Ag2CdSnSe4 (Aem2)

Ag2CdSnSe4 was derived from Cu2CdSnSe4 (I-42m) by replacing Cu by Ag, then rearranging the Ag and Sn atoms into a pattern of space group Aem2.

How was it computed?
Structure relaxed by r2SCAN in the program VASP. Relaxed separately: PBEsol (GPAW) and the machine-learned potential PET-OMat-S.

Computing times, on virtual CPUs of a shared Intel Xeon server
Method | k-points | One run
r2SCAN (VASP) | 4×4×4 | not given
r2SCAN (GPAW) | 4×4×4 | 5.1 min on 8 CPUs
PBEsol (GPAW) | 4×4×4 | 3 min on 6 CPUs
SCAN+rVV10 (VASP) | 4×4×4 | not given
HSE06 (VASP) | 4×4×4 | not given
PET-OMat-S | n/a | under 1 s on 1 CPU
One run is the wall time to compute the 16-atom cell from scratch, at fixed geometry with those k-points, plus any analysis of its bands, orbitals and charges, which differs between methods. HSE06 (VASP) takes its exact exchange from every second k-point along each axis.

Where are the atoms?
The crystal is orthorhombic (Aem2). Its primitive cell in POSCAR format:
Ag2CdSnSe4
1.0
3.0721 -3.074 -6.0849
3.0721 -3.074 6.0849
-6.0733 -6.0696 0
Ag Sn Se Cd
4 2 8 2
Direct
0.513 0.987 0.25
0.013 0.487 0.25
0.5028 0.4972 0.0023
0.0028 0.9972 0.4977
0.9887 0.5113 0.75
0.4887 0.0113 0.75
0.8743 0.6224 0.9992
0.3743 0.1224 0.5008
0.3772 0.6228 0.2427
0.8667 0.1333 0.7511
0.3776 0.1257 0.9992
0.8776 0.6257 0.5008
0.3667 0.6333 0.7489
0.8772 0.1228 0.2573
0.9998 0.0002 0.0157
0.4998 0.5002 0.4843

What does the calculation predict?
Formation energy (eV/atom): r2SCAN gives −0.339, PBEsol gives −0.228, PET-OMat-S gives −0.291
Volume per atom (Å³): r2SCAN gives 28.38, PBEsol gives 27.40, PET-OMat-S gives 29.36
Bulk modulus (GPa): PET-OMat-S gives 40

It has no band gap in r2SCAN. It has none in HSE06 either. The hybrid r2SCAN0 in the program VASP has no result, as it ends with partly filled bands, in which exact exchange at long range can trap a run.

What is known of its stability?
At 0 K, PET-OMat-S finds no imaginary vibration at the zone centre. In r2SCAN another ordering, of space group I-4, lies 80 meV/atom lower.